Relaxed structures: Y2O3

Biaxial strain was applied to Y2O3 in the (11-20) plane. Positive strain is tensile. The atoms and the rest of the lattice relaxed, so that the only stress is the imposed one.

Y2O3 (R-3c), -0.8% biaxial strain in the (11-20) plane, relaxed in PBE (VASP):
{"group": "C2/c", "cell": {"a": 9.972, "b": 5.842, "c": 6.022, "beta": 123.5}, "sites": [["O", "4e", 0, 0.0416, 0.25], ["O", "8f", 0.1467, 0.3971, 0.7496], ["Y", "8f", 0.108, 0.2506, 0.0756]]}

Y2O3 (R-3c), -1.6% biaxial strain in the (11-20) plane, relaxed in PBE (VASP):
{"group": "C2/c", "cell": {"a": 9.891, "b": 5.879, "c": 5.974, "beta": 123.5}, "sites": [["O", "4e", 0, 0.0398, 0.25], ["O", "8f", 0.1467, 0.3976, 0.7494], ["Y", "8f", 0.1079, 0.2511, 0.0769]]}

Y2O3 (R-3c), -2.4% biaxial strain in the (11-20) plane, relaxed in PBE (VASP):
{"group": "C2/c", "cell": {"a": 9.811, "b": 5.917, "c": 5.925, "beta": 123.5}, "sites": [["O", "4e", 0, 0.0381, 0.25], ["O", "8f", 0.1466, 0.3978, 0.7487], ["Y", "8f", 0.1078, 0.2517, 0.0783]]}

Y2O3 (R-3c), -2.4% biaxial strain in the (11-20) plane, other dimensions held, relaxed in PBE (VASP):
{"group": "C2/c", "cell": {"a": 9.811, "b": 5.804, "c": 5.925, "beta": 123.5}, "sites": [["O", "4e", 0, 0.0395, 0.25], ["O", "8f", 0.1464, 0.3973, 0.7494], ["Y", "8f", 0.1085, 0.251, 0.0783]]}
